Monoclinic AgNi3Sn3 from first principles

This crystal was modelled from AuNi3Sn3 (Cm; itself made from Ni3Sn4 by substitution) by replacing Au by Ag.

Our DFT code relaxed the cell in r2SCAN, with our DFT code's soft PAW datasets, plane waves to 500 eV, Gaussian smearing of 0.1 eV. That geometry also served for the hybrid HSE06 (our DFT code). A copy was also relaxed with PBEsol (our DFT code) and the machine-learned potential PET-OMat-S.

Computing times, on virtual CPUs of a shared AMD EPYC server
Method | k-points | One run
r2SCAN (our DFT code) | 10×10×8 | 2.5 min on 2 CPUs
r2SCAN (VASP) | 10×10×8 | not given
PBEsol (our DFT code) | 10×10×8 | 2.9 min on 1 CPU
r2SCAN (our DFT code, second run) | 10×10×8 | 2.6 min on 1 CPU
HISS (our DFT code) | 8×8×7 | 1.8 min on 8 CPUs
HSE06 (our DFT code) | 8×8×7 | 1.9 min on 8 CPUs
PET-OMat-S | n/a | under 1 s on 1 CPU
PBEsol+DMFT (w2dynamics) | 10×8×10 | not given
One run is the wall time to compute the 7-atom cell from scratch, at fixed geometry with those k-points, plus any analysis of its bands, orbitals and charges, which differs between methods. DMFT's k-points and times are for primitive cells, which can have fewer atoms, and one run covers its bands and all the iterations of its loop.

The properties listed below are for a state with no moment on Ni. HSE06 tends to make a metal's bands too wide and its moments too large, so a GGA is often nearer to measurement. The density of states is a broadened average over interpolated bands, and can be 20% or more from the value at the Fermi level itself.

The crystal is monoclinic (Cm). Its primitive cell in POSCAR format:
AgNi3Sn3
1.0
6.0139 -2.0123 -0.2238
6.0139 2.0123 -0.2238
-1.5114 0 5.0532
Ni Sn Ag
3 3 1
Direct
0.9998 0.9998 0.0334
0.2171 0.2171 0.3265
0.798 0.798 0.6475
0.432 0.432 0.7094
0.5796 0.5796 0.3446
0.8096 0.8096 0.1486
0.1638 0.1638 0.7899

Formation energy (eV/atom): r2SCAN gives −0.074, PBEsol gives −0.169, PET-OMat-S gives −0.135
Volume per atom (Å³): r2SCAN gives 17.28, PBEsol gives 16.95, PET-OMat-S gives 17.72
Bulk modulus (GPa): PET-OMat-S gives 99
Density of states at E_F (states/eV per atom): r2SCAN gives 0.43, HSE06 gives 0.32, PBEsol gives 0.45

It has no band gap in r2SCAN. It has none in HISS or HSE06 either. Dynamical mean-field theory (PBEsol+DMFT in w2dynamics; U = 8.5 eV and J = 0.93 eV on Ni d) describes the paramagnet at 600 K. Such results depend on U and J. The paramagnet is a Fermi liquid. It has a mass enhancement of 1.2 and no large unscreened d moment.

At 0 K, PET-OMat-S finds no imaginary vibration in a supercell of 56 atoms.